Relaxed structures: Hg3Zn5S6Te2

A uniaxial stress strained Hg3Zn5S6Te2 along [0001]. Positive strain is tensile. Indices refer to the conventional cell of the ordered crystal (P3m1). The atoms and the rest of the lattice relaxed, so that the only stress is the imposed one.

Hg3Zn5S6Te2 (P3m1), relaxed in revPBE0:
{"group": "P3m1", "cell": {"a": 4.12, "c": 26.981}, "sites": [["Hg", "1a", 0, 0, 0.2565], ["Hg", "1a", 0, 0, 0.862], ["Hg", "1c", "2/3", "1/3", 0.1262], ["S", "1a", 0, 0, 0.3514], ["S", "1a", 0, 0, 0.7136], ["S", "1b", "1/3", "2/3", 0.0912], ["S", "1b", "1/3", "2/3", 0.601], ["S", "1c", "2/3", "1/3", 0.2208], ["S", "1c", "2/3", "1/3", 0.8262], ["Te", "1a", 0, 0, 0.9658], ["Te", "1c", "2/3", "1/3", 0.475], ["Zn", "1a", 0, 0, 0.6264], ["Zn", "1b", "1/3", "2/3", 0.0046], ["Zn", "1b", "1/3", "2/3", 0.5142], ["Zn", "1c", "2/3", "1/3", 0.3765], ["Zn", "1c", "2/3", "1/3", 0.7389]]}

Hg3Zn5S6Te2 (P3m1), -1% uniaxial strain along [0001], relaxed in r2SCAN:
{"group": "P3m1", "cell": {"a": 4.089, "c": 26.525}, "sites": [["Hg", "1a", 0, 0, 0.2575], ["Hg", "1a", 0, 0, 0.8614], ["Hg", "1c", "2/3", "1/3", 0.126], ["S", "1a", 0, 0, 0.3533], ["S", "1a", 0, 0, 0.7133], ["S", "1b", "1/3", "2/3", 0.0905], ["S", "1b", "1/3", "2/3", 0.6015], ["S", "1c", "2/3", "1/3", 0.2213], ["S", "1c", "2/3", "1/3", 0.8248], ["Te", "1a", 0, 0, 0.9659], ["Te", "1c", "2/3", "1/3", 0.476], ["Zn", "1a", 0, 0, 0.6258], ["Zn", "1b", "1/3", "2/3", 0.004], ["Zn", "1b", "1/3", "2/3", 0.5145], ["Zn", "1c", "2/3", "1/3", 0.3771], ["Zn", "1c", "2/3", "1/3", 0.7375]]}

Hg3Zn5S6Te2 (P3m1), -1% uniaxial strain along [0001], relaxed in PBEsol:
{"group": "P3m1", "cell": {"a": 4.057, "c": 26.344}, "sites": [["Hg", "1a", 0, 0, 0.2572], ["Hg", "1a", 0, 0, 0.861], ["Hg", "1c", "2/3", "1/3", 0.1262], ["S", "1a", 0, 0, 0.3531], ["S", "1a", 0, 0, 0.7135], ["S", "1b", "1/3", "2/3", 0.091], ["S", "1b", "1/3", "2/3", 0.6017], ["S", "1c", "2/3", "1/3", 0.2213], ["S", "1c", "2/3", "1/3", 0.8251], ["Te", "1a", 0, 0, 0.9656], ["Te", "1c", "2/3", "1/3", 0.4756], ["Zn", "1a", 0, 0, 0.6257], ["Zn", "1b", "1/3", "2/3", 0.0045], ["Zn", "1b", "1/3", "2/3", 0.5147], ["Zn", "1c", "2/3", "1/3", 0.3765], ["Zn", "1c", "2/3", "1/3", 0.7374]]}

Hg3Zn5S6Te2 (P3m1), -1% uniaxial strain along [0001], relaxed in revPBE0:
{"group": "P3m1", "cell": {"a": 4.131, "c": 26.711}, "sites": [["Hg", "1a", 0, 0, 0.2561], ["Hg", "1a", 0, 0, 0.8616], ["Hg", "1c", "2/3", "1/3", 0.1258], ["S", "1a", 0, 0, 0.3517], ["S", "1a", 0, 0, 0.7139], ["S", "1b", "1/3", "2/3", 0.0916], ["S", "1b", "1/3", "2/3", 0.6014], ["S", "1c", "2/3", "1/3", 0.2211], ["S", "1c", "2/3", "1/3", 0.8265], ["Te", "1a", 0, 0, 0.9662], ["Te", "1c", "2/3", "1/3", 0.4753], ["Zn", "1a", 0, 0, 0.6261], ["Zn", "1b", "1/3", "2/3", 0.0044], ["Zn", "1b", "1/3", "2/3", 0.5139], ["Zn", "1c", "2/3", "1/3", 0.3761], ["Zn", "1c", "2/3", "1/3", 0.7386]]}

Hg3Zn5S6Te2 (P3m1), -1% uniaxial strain along [0001], relaxed in HSE06:
{"group": "P3m1", "cell": {"a": 4.106, "c": 26.56}, "sites": [["Hg", "1a", 0, 0, 0.2562], ["Hg", "1a", 0, 0, 0.8616], ["Hg", "1c", "2/3", "1/3", 0.1258], ["S", "1a", 0, 0, 0.3519], ["S", "1a", 0, 0, 0.714], ["S", "1b", "1/3", "2/3", 0.0916], ["S", "1b", "1/3", "2/3", 0.6015], ["S", "1c", "2/3", "1/3", 0.2212], ["S", "1c", "2/3", "1/3", 0.8264], ["Te", "1a", 0, 0, 0.9661], ["Te", "1c", "2/3", "1/3", 0.4752], ["Zn", "1a", 0, 0, 0.626], ["Zn", "1b", "1/3", "2/3", 0.0044], ["Zn", "1b", "1/3", "2/3", 0.514], ["Zn", "1c", "2/3", "1/3", 0.376], ["Zn", "1c", "2/3", "1/3", 0.7384]]}

Hg3Zn5S6Te2 (P3m1), -0.5% uniaxial strain along [0001], relaxed in r2SCAN:
{"group": "P3m1", "cell": {"a": 4.083, "c": 26.659}, "sites": [["Hg", "1a", 0, 0, 0.2577], ["Hg", "1a", 0, 0, 0.8616], ["Hg", "1c", "2/3", "1/3", 0.1263], ["S", "1a", 0, 0, 0.3532], ["S", "1a", 0, 0, 0.7131], ["S", "1b", "1/3", "2/3", 0.0903], ["S", "1b", "1/3", "2/3", 0.6013], ["S", "1c", "2/3", "1/3", 0.2211], ["S", "1c", "2/3", "1/3", 0.8246], ["Te", "1a", 0, 0, 0.9657], ["Te", "1c", "2/3", "1/3", 0.4759], ["Zn", "1a", 0, 0, 0.6259], ["Zn", "1b", "1/3", "2/3", 0.0041], ["Zn", "1b", "1/3", "2/3", 0.5146], ["Zn", "1c", "2/3", "1/3", 0.3774], ["Zn", "1c", "2/3", "1/3", 0.7376]]}

Hg3Zn5S6Te2 (P3m1), -0.5% uniaxial strain along [0001], relaxed in PBEsol:
{"group": "P3m1", "cell": {"a": 4.05, "c": 26.477}, "sites": [["Hg", "1a", 0, 0, 0.2574], ["Hg", "1a", 0, 0, 0.8612], ["Hg", "1c", "2/3", "1/3", 0.1265], ["S", "1a", 0, 0, 0.353], ["S", "1a", 0, 0, 0.7134], ["S", "1b", "1/3", "2/3", 0.0907], ["S", "1b", "1/3", "2/3", 0.6016], ["S", "1c", "2/3", "1/3", 0.2212], ["S", "1c", "2/3", "1/3", 0.825], ["Te", "1a", 0, 0, 0.9655], ["Te", "1c", "2/3", "1/3", 0.4755], ["Zn", "1a", 0, 0, 0.6259], ["Zn", "1b", "1/3", "2/3", 0.0046], ["Zn", "1b", "1/3", "2/3", 0.5148], ["Zn", "1c", "2/3", "1/3", 0.3767], ["Zn", "1c", "2/3", "1/3", 0.7375]]}

Hg3Zn5S6Te2 (P3m1), -0.5% uniaxial strain along [0001], relaxed in revPBE0:
{"group": "P3m1", "cell": {"a": 4.126, "c": 26.846}, "sites": [["Hg", "1a", 0, 0, 0.2563], ["Hg", "1a", 0, 0, 0.8618], ["Hg", "1c", "2/3", "1/3", 0.126], ["S", "1a", 0, 0, 0.3516], ["S", "1a", 0, 0, 0.7138], ["S", "1b", "1/3", "2/3", 0.0914], ["S", "1b", "1/3", "2/3", 0.6012], ["S", "1c", "2/3", "1/3", 0.221], ["S", "1c", "2/3", "1/3", 0.8263], ["Te", "1a", 0, 0, 0.966], ["Te", "1c", "2/3", "1/3", 0.4752], ["Zn", "1a", 0, 0, 0.6262], ["Zn", "1b", "1/3", "2/3", 0.0045], ["Zn", "1b", "1/3", "2/3", 0.5141], ["Zn", "1c", "2/3", "1/3", 0.3763], ["Zn", "1c", "2/3", "1/3", 0.7388]]}

Hg3Zn5S6Te2 (P3m1), -0.5% uniaxial strain along [0001], relaxed in HSE06:
{"group": "P3m1", "cell": {"a": 4.1, "c": 26.694}, "sites": [["Hg", "1a", 0, 0, 0.2564], ["Hg", "1a", 0, 0, 0.8618], ["Hg", "1c", "2/3", "1/3", 0.126], ["S", "1a", 0, 0, 0.3517], ["S", "1a", 0, 0, 0.7138], ["S", "1b", "1/3", "2/3", 0.0914], ["S", "1b", "1/3", "2/3", 0.6013], ["S", "1c", "2/3", "1/3", 0.221], ["S", "1c", "2/3", "1/3", 0.8262], ["Te", "1a", 0, 0, 0.9659], ["Te", "1c", "2/3", "1/3", 0.4751], ["Zn", "1a", 0, 0, 0.6261], ["Zn", "1b", "1/3", "2/3", 0.0045], ["Zn", "1b", "1/3", "2/3", 0.5141], ["Zn", "1c", "2/3", "1/3", 0.3762], ["Zn", "1c", "2/3", "1/3", 0.7386]]}

Hg3Zn5S6Te2 (P3m1), +0.5% uniaxial strain along [0001], relaxed in r2SCAN:
{"group": "P3m1", "cell": {"a": 4.071, "c": 26.927}, "sites": [["Hg", "1a", 0, 0, 0.2582], ["Hg", "1a", 0, 0, 0.862], ["Hg", "1c", "2/3", "1/3", 0.1267], ["S", "1a", 0, 0, 0.353], ["S", "1a", 0, 0, 0.7127], ["S", "1b", "1/3", "2/3", 0.0898], ["S", "1b", "1/3", "2/3", 0.601], ["S", "1c", "2/3", "1/3", 0.2208], ["S", "1c", "2/3", "1/3", 0.8243], ["Te", "1a", 0, 0, 0.9654], ["Te", "1c", "2/3", "1/3", 0.4757], ["Zn", "1a", 0, 0, 0.6262], ["Zn", "1b", "1/3", "2/3", 0.0042], ["Zn", "1b", "1/3", "2/3", 0.5149], ["Zn", "1c", "2/3", "1/3", 0.3778], ["Zn", "1c", "2/3", "1/3", 0.7378]]}

Hg3Zn5S6Te2 (P3m1), +0.5% uniaxial strain along [0001], relaxed in PBEsol:
{"group": "P3m1", "cell": {"a": 4.038, "c": 26.743}, "sites": [["Hg", "1a", 0, 0, 0.2579], ["Hg", "1a", 0, 0, 0.8616], ["Hg", "1c", "2/3", "1/3", 0.1269], ["S", "1a", 0, 0, 0.3527], ["S", "1a", 0, 0, 0.713], ["S", "1b", "1/3", "2/3", 0.0903], ["S", "1b", "1/3", "2/3", 0.6012], ["S", "1c", "2/3", "1/3", 0.2208], ["S", "1c", "2/3", "1/3", 0.8246], ["Te", "1a", 0, 0, 0.9651], ["Te", "1c", "2/3", "1/3", 0.4753], ["Zn", "1a", 0, 0, 0.6261], ["Zn", "1b", "1/3", "2/3", 0.0048], ["Zn", "1b", "1/3", "2/3", 0.5151], ["Zn", "1c", "2/3", "1/3", 0.3771], ["Zn", "1c", "2/3", "1/3", 0.7378]]}

Hg3Zn5S6Te2 (P3m1), +0.5% uniaxial strain along [0001], relaxed in revPBE0:
{"group": "P3m1", "cell": {"a": 4.114, "c": 27.116}, "sites": [["Hg", "1a", 0, 0, 0.2567], ["Hg", "1a", 0, 0, 0.8621], ["Hg", "1c", "2/3", "1/3", 0.1264], ["S", "1a", 0, 0, 0.3513], ["S", "1a", 0, 0, 0.7135], ["S", "1b", "1/3", "2/3", 0.091], ["S", "1b", "1/3", "2/3", 0.6009], ["S", "1c", "2/3", "1/3", 0.2207], ["S", "1c", "2/3", "1/3", 0.8261], ["Te", "1a", 0, 0, 0.9657], ["Te", "1c", "2/3", "1/3", 0.475], ["Zn", "1a", 0, 0, 0.6264], ["Zn", "1b", "1/3", "2/3", 0.0047], ["Zn", "1b", "1/3", "2/3", 0.5143], ["Zn", "1c", "2/3", "1/3", 0.3766], ["Zn", "1c", "2/3", "1/3", 0.739]]}

Hg3Zn5S6Te2 (P3m1), +0.5% uniaxial strain along [0001], relaxed in HSE06:
{"group": "P3m1", "cell": {"a": 4.089, "c": 26.962}, "sites": [["Hg", "1a", 0, 0, 0.2568], ["Hg", "1a", 0, 0, 0.8621], ["Hg", "1c", "2/3", "1/3", 0.1264], ["S", "1a", 0, 0, 0.3514], ["S", "1a", 0, 0, 0.7135], ["S", "1b", "1/3", "2/3", 0.091], ["S", "1b", "1/3", "2/3", 0.601], ["S", "1c", "2/3", "1/3", 0.2207], ["S", "1c", "2/3", "1/3", 0.8259], ["Te", "1a", 0, 0, 0.9656], ["Te", "1c", "2/3", "1/3", 0.4749], ["Zn", "1a", 0, 0, 0.6264], ["Zn", "1b", "1/3", "2/3", 0.0047], ["Zn", "1b", "1/3", "2/3", 0.5144], ["Zn", "1c", "2/3", "1/3", 0.3766], ["Zn", "1c", "2/3", "1/3", 0.7389]]}

Hg3Zn5S6Te2 (P3m1), +1% uniaxial strain along [0001], relaxed in r2SCAN:
{"group": "P3m1", "cell": {"a": 4.065, "c": 27.061}, "sites": [["Hg", "1a", 0, 0, 0.2584], ["Hg", "1a", 0, 0, 0.8621], ["Hg", "1c", "2/3", "1/3", 0.1269], ["S", "1a", 0, 0, 0.3528], ["S", "1a", 0, 0, 0.7126], ["S", "1b", "1/3", "2/3", 0.0896], ["S", "1b", "1/3", "2/3", 0.6008], ["S", "1c", "2/3", "1/3", 0.2206], ["S", "1c", "2/3", "1/3", 0.8241], ["Te", "1a", 0, 0, 0.9652], ["Te", "1c", "2/3", "1/3", 0.4756], ["Zn", "1a", 0, 0, 0.6263], ["Zn", "1b", "1/3", "2/3", 0.0043], ["Zn", "1b", "1/3", "2/3", 0.5151], ["Zn", "1c", "2/3", "1/3", 0.3779], ["Zn", "1c", "2/3", "1/3", 0.7379]]}

Hg3Zn5S6Te2 (P3m1), +1% uniaxial strain along [0001], relaxed in PBEsol:
{"group": "P3m1", "cell": {"a": 4.032, "c": 26.876}, "sites": [["Hg", "1a", 0, 0, 0.2581], ["Hg", "1a", 0, 0, 0.8618], ["Hg", "1c", "2/3", "1/3", 0.1271], ["S", "1a", 0, 0, 0.3525], ["S", "1a", 0, 0, 0.7129], ["S", "1b", "1/3", "2/3", 0.0901], ["S", "1b", "1/3", "2/3", 0.601], ["S", "1c", "2/3", "1/3", 0.2207], ["S", "1c", "2/3", "1/3", 0.8245], ["Te", "1a", 0, 0, 0.9649], ["Te", "1c", "2/3", "1/3", 0.4752], ["Zn", "1a", 0, 0, 0.6263], ["Zn", "1b", "1/3", "2/3", 0.0049], ["Zn", "1b", "1/3", "2/3", 0.5152], ["Zn", "1c", "2/3", "1/3", 0.3773], ["Zn", "1c", "2/3", "1/3", 0.738]]}

Hg3Zn5S6Te2 (P3m1), +1% uniaxial strain along [0001], relaxed in revPBE0:
{"group": "P3m1", "cell": {"a": 4.109, "c": 27.251}, "sites": [["Hg", "1a", 0, 0, 0.2569], ["Hg", "1a", 0, 0, 0.8623], ["Hg", "1c", "2/3", "1/3", 0.1266], ["S", "1a", 0, 0, 0.3512], ["S", "1a", 0, 0, 0.7133], ["S", "1b", "1/3", "2/3", 0.0909], ["S", "1b", "1/3", "2/3", 0.6007], ["S", "1c", "2/3", "1/3", 0.2205], ["S", "1c", "2/3", "1/3", 0.8259], ["Te", "1a", 0, 0, 0.9655], ["Te", "1c", "2/3", "1/3", 0.4749], ["Zn", "1a", 0, 0, 0.6265], ["Zn", "1b", "1/3", "2/3", 0.0048], ["Zn", "1b", "1/3", "2/3", 0.5144], ["Zn", "1c", "2/3", "1/3", 0.3768], ["Zn", "1c", "2/3", "1/3", 0.7391]]}

Hg3Zn5S6Te2 (P3m1), +1% uniaxial strain along [0001], relaxed in HSE06:
{"group": "P3m1", "cell": {"a": 4.083, "c": 27.097}, "sites": [["Hg", "1a", 0, 0, 0.257], ["Hg", "1a", 0, 0, 0.8623], ["Hg", "1c", "2/3", "1/3", 0.1266], ["S", "1a", 0, 0, 0.3513], ["S", "1a", 0, 0, 0.7133], ["S", "1b", "1/3", "2/3", 0.0908], ["S", "1b", "1/3", "2/3", 0.6008], ["S", "1c", "2/3", "1/3", 0.2205], ["S", "1c", "2/3", "1/3", 0.8258], ["Te", "1a", 0, 0, 0.9654], ["Te", "1c", "2/3", "1/3", 0.4748], ["Zn", "1a", 0, 0, 0.6265], ["Zn", "1b", "1/3", "2/3", 0.0048], ["Zn", "1b", "1/3", "2/3", 0.5145], ["Zn", "1c", "2/3", "1/3", 0.3767], ["Zn", "1c", "2/3", "1/3", 0.739]]}

Hg3Zn5S6Te2 (P3m1), +1% uniaxial strain along [0001], other dimensions held, relaxed in r2SCAN:
{"group": "P3m1", "cell": {"a": 4.077, "c": 27.061}, "sites": [["Hg", "1a", 0, 0, 0.2582], ["Hg", "1a", 0, 0, 0.8621], ["Hg", "1c", "2/3", "1/3", 0.1267], ["S", "1a", 0, 0, 0.3528], ["S", "1a", 0, 0, 0.7127], ["S", "1b", "1/3", "2/3", 0.0897], ["S", "1b", "1/3", "2/3", 0.6008], ["S", "1c", "2/3", "1/3", 0.2207], ["S", "1c", "2/3", "1/3", 0.8243], ["Te", "1a", 0, 0, 0.9654], ["Te", "1c", "2/3", "1/3", 0.4756], ["Zn", "1a", 0, 0, 0.6263], ["Zn", "1b", "1/3", "2/3", 0.0043], ["Zn", "1b", "1/3", "2/3", 0.515], ["Zn", "1c", "2/3", "1/3", 0.3779], ["Zn", "1c", "2/3", "1/3", 0.738]]}

Hg3Zn5S6Te2 (P3m1), +1% uniaxial strain along [0001], other dimensions held, relaxed in PBEsol:
{"group": "P3m1", "cell": {"a": 4.044, "c": 26.876}, "sites": [["Hg", "1a", 0, 0, 0.2578], ["Hg", "1a", 0, 0, 0.8617], ["Hg", "1c", "2/3", "1/3", 0.1269], ["S", "1a", 0, 0, 0.3525], ["S", "1a", 0, 0, 0.713], ["S", "1b", "1/3", "2/3", 0.0902], ["S", "1b", "1/3", "2/3", 0.6011], ["S", "1c", "2/3", "1/3", 0.2207], ["S", "1c", "2/3", "1/3", 0.8246], ["Te", "1a", 0, 0, 0.9651], ["Te", "1c", "2/3", "1/3", 0.4753], ["Zn", "1a", 0, 0, 0.6263], ["Zn", "1b", "1/3", "2/3", 0.0048], ["Zn", "1b", "1/3", "2/3", 0.5152], ["Zn", "1c", "2/3", "1/3", 0.3772], ["Zn", "1c", "2/3", "1/3", 0.738]]}

Hg3Zn5S6Te2 (P3m1), +1% uniaxial strain along [0001], other dimensions held, relaxed in revPBE0:
{"group": "P3m1", "cell": {"a": 4.12, "c": 27.251}, "sites": [["Hg", "1a", 0, 0, 0.2567], ["Hg", "1a", 0, 0, 0.8623], ["Hg", "1c", "2/3", "1/3", 0.1264], ["S", "1a", 0, 0, 0.3512], ["S", "1a", 0, 0, 0.7134], ["S", "1b", "1/3", "2/3", 0.0909], ["S", "1b", "1/3", "2/3", 0.6007], ["S", "1c", "2/3", "1/3", 0.2206], ["S", "1c", "2/3", "1/3", 0.826], ["Te", "1a", 0, 0, 0.9657], ["Te", "1c", "2/3", "1/3", 0.4749], ["Zn", "1a", 0, 0, 0.6266], ["Zn", "1b", "1/3", "2/3", 0.0048], ["Zn", "1b", "1/3", "2/3", 0.5143], ["Zn", "1c", "2/3", "1/3", 0.3767], ["Zn", "1c", "2/3", "1/3", 0.7392]]}

Hg3Zn5S6Te2 (P3m1), +1% uniaxial strain along [0001], other dimensions held, relaxed in HSE06:
{"group": "P3m1", "cell": {"a": 4.095, "c": 27.097}, "sites": [["Hg", "1a", 0, 0, 0.2568], ["Hg", "1a", 0, 0, 0.8622], ["Hg", "1c", "2/3", "1/3", 0.1265], ["S", "1a", 0, 0, 0.3513], ["S", "1a", 0, 0, 0.7134], ["S", "1b", "1/3", "2/3", 0.0909], ["S", "1b", "1/3", "2/3", 0.6008], ["S", "1c", "2/3", "1/3", 0.2206], ["S", "1c", "2/3", "1/3", 0.8259], ["Te", "1a", 0, 0, 0.9656], ["Te", "1c", "2/3", "1/3", 0.4749], ["Zn", "1a", 0, 0, 0.6265], ["Zn", "1b", "1/3", "2/3", 0.0048], ["Zn", "1b", "1/3", "2/3", 0.5144], ["Zn", "1c", "2/3", "1/3", 0.3767], ["Zn", "1c", "2/3", "1/3", 0.739]]}
